Relaxed structures: InGa5AlSb7

One point defect at a time was put into InGa5AlSb7: Ga vacancy (site 3 of 5); Ga vacancy (site 5 of 5); Sb vacancy (site 7 of 7). The perfect cell has 42 atoms. Its lattice was held, and the atoms relaxed.

InGa5AlSb7 (Cm), relaxed in PBEsol:
{"group": "Cm", "cell": {"a": 7.568, "b": 4.37, "c": 25.086, "beta": 95.77}, "sites": [["Al", "2a", 0.4267, 0, 0.2799], ["Ga", "2a", 0.0726, 0.5, 0.7177], ["Ga", "2a", 0.2129, 0.5, 0.1387], ["Ga", "2a", 0.2861, 0, 0.858], ["Ga", "2a", 0.3592, 0.5, 0.5773], ["Ga", "2a", 0.4995, 0.5, 0.9984], ["In", "2a", 0.1436, 0, 0.4308], ["Sb", "2a", 0.0347, 0, 0.1043], ["Sb", "2a", 0.1079, 0.5, 0.8236], ["Sb", "2a", 0.181, 0, 0.543], ["Sb", "2a", 0.2483, 0.5, 0.245], ["Sb", "2a", 0.3213, 0, 0.964], ["Sb", "2a", 0.3943, 0.5, 0.6832], ["Sb", "2a", 0.462, 0, 0.3862]]}

A neutral Ga vacancy (site 3 of 5) in InGa5AlSb7 (Cm), 42-atom cell, spin-polarized, relaxed in PBEsol:
41
Lattice="0 7.5682 0 6.5543 3.7841 0 -2.1848 -1.2614 -24.9588" pbc="T T T"
Sb 0.005 2.519 -22.417
Sb 4.369 2.528 -22.417
Sb 2.179 6.304 -22.417
Ga 2.183 3.784 -21.528
Ga -0.001 7.567 -21.528
Ga 4.369 7.568 -21.543
Sb 4.371 7.569 -18.858
Sb 2.182 3.785 -18.848
Sb -0.001 7.565 -18.848
Al 4.368 5.047 -17.955
Al 2.185 8.828 -17.955
Al -0.003 5.044 -17.939
Sb 2.184 1.26 -15.275
Sb -0.002 5.044 -15.253
Sb 4.368 5.045 -15.275
In -0.002 2.512 -14.092
In 4.359 2.526 -14.092
In 2.191 6.311 -14.091
Sb 0.001 2.515 -11.277
Sb 4.363 2.527 -11.277
Sb 2.194 6.312 -11.276
Ga 2.169 3.794 -10.358
Ga 0.001 7.55 -10.358
Ga 4.387 7.578 -10.356
Sb 1.951 3.92 -7.7
Sb 0.001 7.298 -7.7
Sb 4.612 7.708 -7.695
Ga 4.371 5.048 -7.159
Ga 2.187 8.829 -7.159
Sb -0.001 5.045 -4.802
Sb 2.186 1.262 -4.467
Sb 4.371 5.046 -4.467
Ga 0.001 2.591 -3.699
Ga 2.126 6.273 -3.701
Ga 4.429 10.057 -3.699
Sb 0 2.542 -1.011
Sb 2.167 6.297 -1.011
Sb 4.387 10.081 -1.011
Ga -0.001 0.008 -0.138
Ga 2.191 3.779 -0.138
Ga 4.362 7.564 -0.138

A neutral Ga vacancy (site 3 of 5) in InGa5AlSb7 (Cm), 42-atom cell, spin-polarized, relaxed in r2SCAN:
41
Lattice="0 7.5938 0 6.5765 3.7969 0 -2.1922 -1.2656 -25.069" pbc="T T T"
Sb 0.007 2.53 -22.491
Sb 4.387 2.538 -22.491
Sb 2.192 6.328 -22.491
Ga 2.194 3.799 -21.606
Ga 0.002 7.594 -21.606
Ga 4.387 7.596 -21.617
Sb 2.189 3.797 -18.924
Sb -0.001 7.591 -18.924
Sb 4.384 7.594 -18.931
Al -0.004 5.06 -18.026
Al 4.383 5.063 -18.036
Al 2.191 8.858 -18.036
Sb 2.183 1.261 -15.359
Sb 4.376 5.057 -15.359
Sb -0.01 5.057 -15.345
In -0.009 2.52 -14.207
In 4.37 2.53 -14.207
In 2.188 6.326 -14.212
Sb -0.017 2.521 -11.376
Sb 4.367 2.522 -11.376
Sb 2.173 6.317 -11.381
Ga 2.164 3.794 -10.461
Ga -0.017 7.57 -10.461
Ga 4.372 7.587 -10.47
Sb 2.041 3.87 -7.799
Sb -0.012 7.426 -7.799
Sb 4.537 7.682 -7.818
Ga 4.377 5.072 -7.133
Ga 2.197 8.848 -7.133
Sb 0.028 5.079 -4.728
Sb 4.4 5.075 -4.452
Sb 2.211 8.867 -4.452
Ga 0.019 2.604 -3.675
Ga 2.157 6.308 -3.66
Ga 4.457 10.105 -3.675
Sb 0.01 2.554 -0.981
Sb 2.187 6.325 -0.97
Sb 4.409 10.122 -0.981
Ga 0.007 0.012 -0.105
Ga 2.206 3.797 -0.105
Ga 4.39 7.597 -0.104

A neutral Ga vacancy (site 5 of 5) in InGa5AlSb7 (Cm), 42-atom cell, spin-polarized, relaxed in PBEsol:
41
Lattice="0 7.5682 0 6.5543 3.7841 0 -2.1848 -1.2614 -24.9588" pbc="T T T"
Ga -0.005 2.507 -24.843
Ga 4.375 2.526 -24.844
Ga 2.168 6.31 -24.843
Sb -0.004 2.247 -22.19
Sb 4.611 2.662 -22.191
Sb 1.944 6.441 -22.19
Ga 2.185 3.781 -21.626
Ga 4.367 7.57 -21.626
Sb 0.006 0.004 -19.233
Sb 2.191 3.787 -18.915
Sb 4.375 7.572 -18.915
Al 2.128 1.228 -18.139
Al 4.438 5.013 -18.139
Al 0.006 5.121 -18.139
Sb 2.169 1.252 -15.432
Sb 4.387 5.037 -15.434
Sb 0.002 5.065 -15.434
In 0 2.534 -14.273
In 4.361 2.518 -14.275
In 2.194 6.301 -14.273
Sb 0.001 2.529 -11.444
Sb 4.368 2.522 -11.445
Sb 2.19 6.305 -11.444
Ga 0.002 0.001 -10.562
Ga 2.186 3.783 -10.551
Ga 4.369 7.57 -10.551
Sb 0.003 0.002 -7.893
Sb 2.185 3.781 -7.885
Sb 4.367 7.57 -7.885
Ga 2.183 1.26 -6.988
Ga 0 5.046 -7.008
Ga 4.37 5.045 -7.008
Sb 2.182 1.26 -4.32
Sb -0.002 5.045 -4.346
Sb 4.368 5.044 -4.346
Ga -0.012 2.527 -3.451
Ga 4.376 2.527 -3.452
Ga 2.182 6.295 -3.451
Sb -0.007 2.522 -0.791
Sb 4.368 2.522 -0.791
Sb 2.18 6.301 -0.791

A neutral Ga vacancy (site 5 of 5) in InGa5AlSb7 (Cm), 42-atom cell, spin-polarized, relaxed in r2SCAN:
41
Lattice="0 7.5938 0 6.5765 3.7969 0 -2.1922 -1.2656 -25.069" pbc="T T T"
Ga -0.029 2.504 -24.988
Ga 4.353 2.513 -25.001
Ga 2.155 6.317 -24.988
Sb 4.538 2.62 -22.361
Sb -0.024 2.359 -22.332
Sb 2.031 6.394 -22.332
Ga 2.194 3.778 -21.652
Ga 4.369 7.605 -21.652
Sb 0.046 0.026 -19.207
Sb 2.224 3.81 -18.96
Sb 4.412 7.615 -18.96
Al 2.171 1.253 -18.152
Al 4.473 5.049 -18.178
Al 0.033 5.146 -18.178
Sb 2.199 1.269 -15.454
Sb 0.018 5.086 -15.473
Sb 4.413 5.066 -15.473
In 4.401 2.541 -14.329
In 0.013 2.55 -14.33
In 2.215 6.33 -14.33
Sb 0.004 2.538 -11.487
Sb 4.388 2.533 -11.487
Sb 2.2 6.328 -11.487
Ga 0.006 0.003 -10.609
Ga 2.197 3.798 -10.6
Ga 4.387 7.597 -10.6
Sb -0.002 -0.001 -7.935
Sb 2.189 3.793 -7.929
Sb 4.379 7.593 -7.929
Ga -0.004 5.061 -7.053
Ga 4.381 5.06 -7.053
Ga 2.186 1.262 -7.04
Sb 2.176 1.257 -4.369
Sb -0.013 5.056 -4.386
Sb 4.372 5.054 -4.386
Ga -0.021 2.529 -3.494
Ga 4.375 2.526 -3.499
Ga 2.179 6.311 -3.494
Sb -0.027 2.514 -0.829
Sb 4.35 2.511 -0.836
Sb 2.163 6.314 -0.829

A neutral Sb vacancy (site 7 of 7) in InGa5AlSb7 (Cm), 42-atom cell, relaxed in PBEsol:
41
Lattice="0 7.5682 0 6.5543 3.7841 0 -2.1848 -1.2614 -24.9588" pbc="T T T"
Ga 2.174 6.301 -24.194
Sb 0.004 2.513 -22.37
Sb 4.363 2.531 -22.37
Ga 2.176 4.108 -21.811
Ga 0.276 7.399 -21.811
Ga 4.125 7.427 -21.789
Sb 2.189 3.835 -19.072
Sb 0.047 7.546 -19.072
Sb 4.339 7.55 -19.055
Al 2.187 1.283 -18.151
Al 4.389 5.037 -18.151
Al -0.004 5.043 -18.143
Sb 2.184 1.285 -15.443
Sb -0.011 5.039 -15.437
Sb 4.39 5.033 -15.443
In -0.001 2.525 -14.261
In 2.192 6.311 -14.313
In 4.371 10.089 -14.261
Sb 2.19 6.31 -11.459
Sb -0.002 2.526 -11.426
Sb 4.371 10.087 -11.426
Ga 2.186 3.791 -10.541
Ga 0.007 7.566 -10.541
Ga 4.365 7.565 -10.512
Sb 2.183 3.786 -7.868
Sb 0.001 7.566 -7.868
Sb 4.368 7.567 -7.829
Ga 2.171 1.269 -6.952
Ga 4.369 5.03 -6.952
Ga 0.01 5.051 -6.951
Sb 2.147 1.28 -4.277
Sb 4.366 5.003 -4.277
Sb 0.029 5.062 -4.278
Ga -0.062 2.553 -3.374
Ga 2.236 6.336 -3.377
Ga 4.365 10.022 -3.374
Sb 2.276 6.359 -0.701
Sb 6.445 6.362 -0.697
Sb 4.362 9.968 -0.697
Ga 2.178 3.779 -0.032
Ga 6.546 3.781 -0.032
